Tetragonal Ti2TaMo from first principles

This crystal was modelled from Ti2TaFe (P4/mmm) by replacing Fe by Mo.

Method
r2SCAN: meta-GGA DFT (VASP), gave the structure
PBEsol: plane-wave DFT (VASP), relaxed for itself
RPA@r2SCAN: random-phase approximation (VASP), at the r2SCAN geometry
MACE-MPA-0: machine-learned potential, relaxed for itself

Computing times, on virtual CPUs of a shared Intel Xeon server
Method | k-points | One run
r2SCAN (VASP) | 14×14×6 | not given
r2SCAN (GPAW) | 14×14×6 | 1.7 min on 8 CPUs
PBEsol (VASP) | 14×14×6 | not given
MS1 (VASP) | 14×14×6 | not given
RPA@r2SCAN (VASP) | n/a | not given
MACE-MPA-0 | n/a | under 1 s on 1 CPU
One run is the wall time to compute the 4-atom cell from scratch, at fixed geometry with those k-points, plus any analysis of its bands, orbitals and charges, which differs between methods. The RPA's time for a cell covers about twenty starts of its program, on the primitive cell and several k-meshes, which count as one run.

The RPA's numerical error is about 5 meV per atom in a crystal with a clear gap and 15 in one without, or at times three times that, so it doesn't resolve smaller differences. The Fermi velocity is from interpolated bands, which at times puts it 10 to 20% too low. The density of states is a broadened average over interpolated bands, and can be 20% or more from the value at the Fermi level itself.

Structure
The crystal is tetragonal (P4/mmm). Its primitive cell in fractional coordinates:
a, b, c = 3.147, 3.147, 6.733 Å; α, β, γ = 90°, 90°, 90°
Ti 0 0 0.274
Ti 0 0 0.726
Mo 0.5 0.5 0.5
Ta 0.5 0.5 0

Properties
Property | r2SCAN | PBEsol | RPA@r2SCAN | MACE-MPA-0
Formation energy (eV/atom) | 0.028 | 0.007 | 0.069 | 0.007
Volume per atom (Å³) | 16.67 | 16.13 | n/a | 16.74
Bulk modulus (GPa) | n/a | n/a | n/a | 140
Density of states at E_F (states/eV per atom) | 1.52 | 1.65 | n/a | n/a
Mean Fermi velocity (10⁵ m/s) | 3.5 | 3.6 | n/a | n/a

It has no band gap in r2SCAN, and the states at the Fermi level are mainly Ti d, Mo d and Ta d.

Stability
At 0 K, MACE-MPA-0 finds no imaginary vibration in a supercell of 16 atoms. In r2SCAN it is unstable against its elements.